Relaxed structures: CaPd

One point defect at a time was put into CaPd: Ca vacancy; H interstitial; N interstitial. The perfect cell has 32 atoms. Its lattice was held, and the atoms relaxed.

A neutral Ca vacancy in CaPd (Pm-3m), 32-atom cell, relaxed in r2SCAN:
{"group": "Fm-3m", "cell": {"a": 14.022}, "sites": [["Ca", "4b", 0, 0, 0.5], ["Ca", "8c", 0.25, 0.25, 0.25], ["Ca", "24d", 0, 0.25, 0.25], ["Ca", "24e", 0, 0, 0.2347], ["Pd", "32f", 0.1235, 0.1235, 0.3765], ["Pd", "32f", 0.1301, 0.1301, 0.1301]]}

A neutral Ca vacancy in CaPd (Pm-3m), 32-atom cell, relaxed in PBEsol:
{"group": "Fm-3m", "cell": {"a": 13.879}, "sites": [["Ca", "4b", 0, 0, 0.5], ["Ca", "8c", 0.25, 0.25, 0.25], ["Ca", "24d", 0, 0.25, 0.25], ["Ca", "24e", 0, 0, 0.2358], ["Pd", "32f", 0.1236, 0.1236, 0.3764], ["Pd", "32f", 0.1298, 0.1298, 0.1298]]}

A neutral H interstitial in CaPd (Pm-3m), 32-atom cell, relaxed in r2SCAN:
{"group": "I4/mmm", "cell": {"a": 9.915, "c": 14.022}, "sites": [["Ca", "8i", 0, 0.2503, 0], ["Ca", "8j", 0, 0.2487, 0.5], ["Ca", "16n", 0, 0.253, 0.2505], ["H", "2a", 0, 0, 0], ["Pd", "4e", 0, 0, 0.1313], ["Pd", "4e", 0, 0, 0.369], ["Pd", "8g", 0, 0.5, 0.1223], ["Pd", "16m", 0.2499, 0.2499, 0.3749]]}

A neutral H interstitial in CaPd (Pm-3m), 32-atom cell, relaxed in PBEsol:
{"group": "I4/mmm", "cell": {"a": 9.814, "c": 13.879}, "sites": [["Ca", "8i", 0, 0.2503, 0], ["Ca", "8j", 0, 0.2485, 0.5], ["Ca", "16n", 0, 0.2532, 0.2505], ["H", "2a", 0, 0, 0], ["Pd", "4e", 0, 0, 0.1318], ["Pd", "4e", 0, 0, 0.369], ["Pd", "8g", 0, 0.5, 0.1221], ["Pd", "16m", 0.2499, 0.2499, 0.3749]]}

A neutral N interstitial in CaPd (Pm-3m), 32-atom cell, relaxed in r2SCAN:
{"group": "I4/mmm", "cell": {"a": 9.915, "c": 14.022}, "sites": [["Ca", "8i", 0, 0.2382, 0], ["Ca", "8j", 0, 0.2495, 0.5], ["Ca", "16n", 0, 0.255, 0.251], ["N", "2a", 0, 0, 0], ["Pd", "4e", 0, 0, 0.1512], ["Pd", "4e", 0, 0, 0.368], ["Pd", "8g", 0, 0.5, 0.1192], ["Pd", "16m", 0.2477, 0.2477, 0.3733]]}

A neutral N interstitial in CaPd (Pm-3m), 32-atom cell, relaxed in PBEsol:
{"group": "I4/mmm", "cell": {"a": 9.814, "c": 13.879}, "sites": [["Ca", "8i", 0, 0.2393, 0], ["Ca", "8j", 0, 0.2489, 0.5], ["Ca", "16n", 0, 0.2553, 0.2508], ["N", "2a", 0, 0, 0], ["Pd", "4e", 0, 0, 0.1502], ["Pd", "4e", 0, 0, 0.3674], ["Pd", "8g", 0, 0.5, 0.1189], ["Pd", "16m", 0.2477, 0.2477, 0.3731]]}
